Relaxed structures: Co6AgCu7

The amount of Al in Co6AgCu7 was varied, by putting it in place of one Co atom (site 6 of 6) in cells of 28 and 14 atoms. In each cell the atoms and the lattice relaxed.

Al substituting for Co (site 6 of 6) in Co6AgCu7 (Amm2), 8.33% Al, spin-polarized, relaxed in PBEsol:
28
Lattice="4.1103 2.52 -0.0005 -4.1103 2.52 -0.0005 0 -1.2629 15.4656" pbc="T T T"
Co 0 1.26 0.712
Co 0 3.78 0.712
Al -2.055 2.52 1.434
Co 2.055 2.519 1.407
Cu -0.013 0 2.922
Cu 0.013 2.52 2.921
Cu -2.055 1.254 3.635
Cu 2.055 1.266 3.636
Co 0 1.26 5.13
Co 0 3.78 5.129
Cu -2.055 2.519 5.766
Cu 2.055 2.521 5.776
Co 0.001 0 7.138
Co -0.001 2.52 7.138
Cu 2.055 1.259 7.947
Cu -2.055 1.261 7.952
Ag 0.001 1.257 9.527
Ag -0.001 3.777 9.526
Cu -2.055 2.516 10.488
Cu 2.055 2.517 10.489
Cu 0 -0.003 11.964
Cu 0 2.517 11.964
Cu -2.055 1.256 12.654
Cu 2.055 1.256 12.652
Co -0.007 1.257 14.158
Co 0.007 3.777 14.158
Co -2.055 2.529 14.784
Co 2.055 2.503 14.785

Al substituting for Co (site 6 of 6) in Co6AgCu7 (Amm2), 8.33% Al, spin-polarized, relaxed in r2SCAN:
28
Lattice="4.1705 2.5957 0.002 -4.1705 2.5957 0.002 0 -1.2855 15.2437" pbc="T T T"
Co 0 1.299 0.816
Co 0 3.894 0.818
Co 2.085 2.596 1.23
Al -2.085 2.596 1.346
Cu 0.004 0.001 2.948
Cu -0.004 2.597 2.95
Cu -2.085 1.279 3.503
Cu 2.085 1.317 3.504
Co 0 1.301 5.102
Co 0 3.896 5.104
Cu -2.085 2.596 5.644
Cu 2.085 2.598 5.665
Co 0.005 0.004 7.087
Co -0.005 2.6 7.089
Cu -2.085 1.301 7.832
Cu 2.085 1.3 7.828
Ag -0.001 1.309 9.454
Ag 0.001 3.904 9.456
Cu -2.085 2.61 10.267
Cu 2.085 2.604 10.266
Cu 0 0.013 11.871
Cu 0 2.608 11.873
Cu -2.085 1.309 12.368
Cu 2.085 1.31 12.38
Co -0.008 1.311 14.068
Co 0.008 3.907 14.07
Co -2.085 2.598 14.465
Co 2.085 2.618 14.467

Al substituting for Co (site 6 of 6) in Co6AgCu7 (Amm2), 16.7% Al, spin-polarized, relaxed in PBEsol:
14
Lattice="0 -2.5672 0 4.1049 0 0 0 1.2836 15.3263" pbc="T T T"
Co 0 -1.284 0.725
Al 2.052 0 1.358
Cu 0 0 2.933
Cu 2.052 -1.284 3.599
Co 0 -1.284 5.122
Cu 2.052 0 5.714
Co 0 0 7.102
Cu 2.052 -1.284 7.872
Ag 0 -1.284 9.466
Cu 2.052 0 10.367
Cu 0 0 11.877
Cu 2.052 -1.284 12.502
Co 0 -1.284 14.055
Co 2.052 0 14.589
